CdGa2Se3Te (P1)

The starting structure is a calculated one from the Open Quantum Materials Database.

The geometry is from r2SCAN (our DFT code, 500 eV cutoff). Single-point runs followed with the hybrid HSE06 (VASP). Values from PBEsol (our DFT code) and the machine-learned potential PET-OMat-S follow a separate relaxation.

Computing times, on virtual CPUs of a shared AMD EPYC server
Method | k-points | One run
r2SCAN (our DFT code) | 5×5×5 | 2.3 min on 1 CPU
PBEsol (our DFT code) | 5×5×5 | 89 s on 1 CPU
r2SCAN+D3(BJ)-ATM (our DFT code) | 5×5×5 | 88 s on 1 CPU
HSE06 (VASP) | 3×3×3 | not given
DD-RSH-CAM (our DFT code) | 3×3×3 | 1.8 min on 1 CPU
PET-OMat-S | n/a | under 1 s on 1 CPU
One run is the wall time to compute the 7-atom cell from scratch, at fixed geometry with those k-points, plus any analysis of its bands, orbitals and charges, which differs between methods. One run of DD-RSH-CAM (our DFT code) leaves out the run for its permittivity.

Spin-orbit coupling is left out of the properties listed below, though the crystal holds Te.

The crystal is triclinic, P1 (No. 1), with a = 5.881 Å, b = 5.979 Å, c = 6.848 Å, α = 114.1°, β = 114.4°, γ = 91.3°. Its sites are Ga (0.516, 0.487, 0.000), (0.772, 0.260, 0.512); Se (0.144, 0.133, 0.732), (0.610, 0.591, 0.731), (0.885, 0.399, 0.270); Cd (0.999, 0.998, 0.997); Te (0.403, 0.857, 0.290). Cd has 3 Se at 2.67 and 1 Te at 2.81 Å; Ga has 3 Se at 2.43 and 1 Te at 2.62 Å.

Property | Method and value
Band gap (eV) | r2SCAN gives 1.72, HSE06 gives 2.13, PBEsol gives 1.18
Formation energy (eV/atom) | r2SCAN gives −0.672, PBEsol gives −0.518, PET-OMat-S gives −0.555
Volume per atom (Å³) | r2SCAN gives 27.81, PBEsol gives 26.83, PET-OMat-S gives 28.80
Mean static permittivity | r2SCAN gives 10.3
Bulk modulus (GPa) | PBEsol gives 35, PET-OMat-S gives 30
Harmonic-mean electron mass (m_e) | r2SCAN gives 0.162, PBEsol gives 0.124

In r2SCAN the gap is direct; the valence edge is mainly Se p and Te p.

At 0 K, r2SCAN finds no imaginary vibration at the zone centre.